Tetragonal In5NP4 from first principles

This crystal was derived from Al5NP4 (I-4; itself made from AlP by substitution) by replacing Al by In.

How was it computed?
We optimised the atoms and lattice with plane-wave r2SCAN in our DFT code, keeping the symmetry. We then ran the hybrid HSE06 (our DFT code) on the result.

Computing times, on virtual CPUs of a shared AMD EPYC server
Method | k-points | One run
r2SCAN (our DFT code) | 5×5×5 | 42 s on 1 CPU
SCAN (VASP) | 5×5×5 | not given
MGGAC (VASP) | 5×5×5 | not given
RS-DDH (VASP) | 3×3×3 | not given
HSE06 (our DFT code) | 3×3×3 | 54 s on 1 CPU
One run is the wall time to compute the 10-atom cell from scratch, at fixed geometry with those k-points, plus any analysis of its bands, orbitals and charges, which differs between methods. One run of RS-DDH (VASP) leaves out the run for its permittivity.

The formation energy's elemental references include orthorhombic P. For the thermal conductivity, force constants were fitted to randomly displaced supercells, with k-meshes of their own, for the phonons' Boltzmann equation with three-phonon, four-phonon and isotope scattering. The crystal is perfect, ordered and at its 0 K volume, and conduction and scattering by electrons are left out. With r2SCAN or PBEsol, half of about 90 measured crystals came within a fifth and nine in ten within a factor of 2, not counting the softest and most anharmonic, for which no value is given. A random alloy can conduct several times less than an ordered one, and tens of times less if its masses differ widely. A learned potential lacks long-range dipole forces, and is typically 10 to 25% from DFT. A review of the runs doubts the band gap from LDA (Quantum ESPRESSO), as the result may owe much to the strain of another method's geometry.

What does the calculation predict?
Method | Band gap (eV) | Formation energy (eV/atom) | Volume per atom (Å³) | Mean lattice thermal conductivity at 300 K (W/(m K))
r2SCAN | 0.56 | −0.272 | 23.31 | 36.2
HSE06 | 0.93 | n/a | n/a | n/a

In r2SCAN the gap is direct; the conduction edge is mainly In s and P s. LDA in the program Quantum ESPRESSO disagrees on the band gap, giving 0.00 eV. Local-orbital WC in the program SIESTA disagrees on the band gap, giving 0.15 eV.

What is known of its stability?
At 0 K, r2SCAN finds no imaginary vibration at the zone centre.

Where are the atoms?
The crystal is tetragonal (I-4). Its primitive cell in POSCAR format:
In5NP4
1.0
-4.5136 4.5136 2.8609
4.5136 -4.5136 2.8609
4.5136 4.5136 -2.8609
N In P
1 5 4
Direct
0.5 0.5 0
0.536 0.6279 0.7303
0.3721 0.1024 0.9081
0.1943 0.464 0.0919
0.8976 0.8057 0.2697
0.75 0.25 0.5
0.2912 0.8975 0.1899
0.1025 0.2924 0.3937
0.8987 0.7088 0.6063
0.7076 0.1013 0.8101